Relaxed structures: ZnTi2O4

Biaxial strain was applied to ZnTi2O4 in the (111) plane. Positive strain is tensile. The atoms and the rest of the lattice relaxed, so that the only stress is the imposed one.

ZnTi2O4 (Fd-3m), relaxed in r2SCAN (VASP):
{"group": "Fd-3m", "origin": 2, "cell": {"a": 8.46}, "sites": [["O", "32e", 0.0085, 0.0085, 0.2415], ["Ti", "16c", 0, 0, 0], ["Zn", "8b", 0.125, 0.125, 0.625]]}

ZnTi2O4 (Fd-3m), -2% biaxial strain in the (111) plane, relaxed in r2SCAN (VASP):
{"group": "R-3m", "cell": {"a": 5.862, "c": 14.999}, "sites": [["O", "6c", 0, 0, 0.2577], ["O", "18h", 0.0227, 0.5114, 0.2523], ["Ti", "3b", 0, 0, 0.5], ["Ti", "9e", 0, 0.5, 0], ["Zn", "6c", 0, 0, 0.1286]]}

ZnTi2O4 (Fd-3m), -2% biaxial strain in the (111) plane, relaxed in PBEsol (VASP):
{"group": "R-3m", "cell": {"a": 5.834, "c": 14.932}, "sites": [["O", "6c", 0, 0, 0.2421], ["O", "18h", 0.0225, 0.5112, 0.7523], ["Ti", "3a", 0, 0, 0], ["Ti", "9d", 0, 0.5, 0.5], ["Zn", "6c", 0, 0, 0.3711]]}

ZnTi2O4 (Fd-3m), -1% biaxial strain in the (111) plane, relaxed in r2SCAN (VASP):
{"group": "R-3m", "cell": {"a": 5.922, "c": 14.826}, "sites": [["O", "6c", 0, 0, 0.2419], ["O", "18h", 0.0227, 0.5113, 0.7525], ["Ti", "3a", 0, 0, 0], ["Ti", "9d", 0, 0.5, 0.5], ["Zn", "6c", 0, 0, 0.3732]]}

ZnTi2O4 (Fd-3m), -1% biaxial strain in the (111) plane, relaxed in PBEsol (VASP):
{"group": "R-3m", "cell": {"a": 5.894, "c": 14.757}, "sites": [["O", "6c", 0, 0, 0.2582], ["O", "18h", 0.0225, 0.5113, 0.2525], ["Ti", "3b", 0, 0, 0.5], ["Ti", "9e", 0, 0.5, 0], ["Zn", "6c", 0, 0, 0.127]]}

ZnTi2O4 (Fd-3m), +1% biaxial strain in the (111) plane, relaxed in r2SCAN (VASP):
{"group": "R-3m", "cell": {"a": 6.042, "c": 14.476}, "sites": [["O", "6c", 0, 0, 0.2413], ["O", "18h", 0.0225, 0.5112, 0.7532], ["Ti", "3a", 0, 0, 0], ["Ti", "9d", 0, 0.5, 0.5], ["Zn", "6c", 0, 0, 0.3771]]}

ZnTi2O4 (Fd-3m), +1% biaxial strain in the (111) plane, relaxed in PBEsol (VASP):
{"group": "R-3m", "cell": {"a": 6.013, "c": 14.407}, "sites": [["O", "6c", 0, 0, 0.2414], ["O", "18h", 0.0226, 0.5113, 0.7532], ["Ti", "3a", 0, 0, 0], ["Ti", "9d", 0, 0.5, 0.5], ["Zn", "6c", 0, 0, 0.377]]}

ZnTi2O4 (Fd-3m), +2% biaxial strain in the (111) plane, relaxed in r2SCAN (VASP):
{"group": "R-3m", "cell": {"a": 6.101, "c": 14.304}, "sites": [["O", "6c", 0, 0, 0.2411], ["O", "18h", 0.0225, 0.5112, 0.7536], ["Ti", "3a", 0, 0, 0], ["Ti", "9d", 0, 0.5, 0.5], ["Zn", "6c", 0, 0, 0.3791]]}

ZnTi2O4 (Fd-3m), +2% biaxial strain in the (111) plane, relaxed in PBEsol (VASP):
{"group": "R-3m", "cell": {"a": 6.072, "c": 14.235}, "sites": [["O", "6c", 0, 0, 0.2413], ["O", "18h", 0.0226, 0.5113, 0.7536], ["Ti", "3a", 0, 0, 0], ["Ti", "9d", 0, 0.5, 0.5], ["Zn", "6c", 0, 0, 0.3792]]}

ZnTi2O4 (Fd-3m), +2% biaxial strain in the (111) plane, other dimensions held, relaxed in r2SCAN (VASP):
{"group": "R-3m", "cell": {"a": 6.101, "c": 14.652}, "sites": [["O", "6c", 0, 0, 0.2407], ["O", "18h", 0.0241, 0.5121, 0.7534], ["Ti", "3a", 0, 0, 0], ["Ti", "9d", 0, 0.5, 0.5], ["Zn", "6c", 0, 0, 0.3768]]}

ZnTi2O4 (Fd-3m), +2% biaxial strain in the (111) plane, other dimensions held, relaxed in PBEsol (VASP):
{"group": "R-3m", "cell": {"a": 6.072, "c": 14.582}, "sites": [["O", "6c", 0, 0, 0.2408], ["O", "18h", 0.0242, 0.5121, 0.7534], ["Ti", "3a", 0, 0, 0], ["Ti", "9d", 0, 0.5, 0.5], ["Zn", "6c", 0, 0, 0.3768]]}
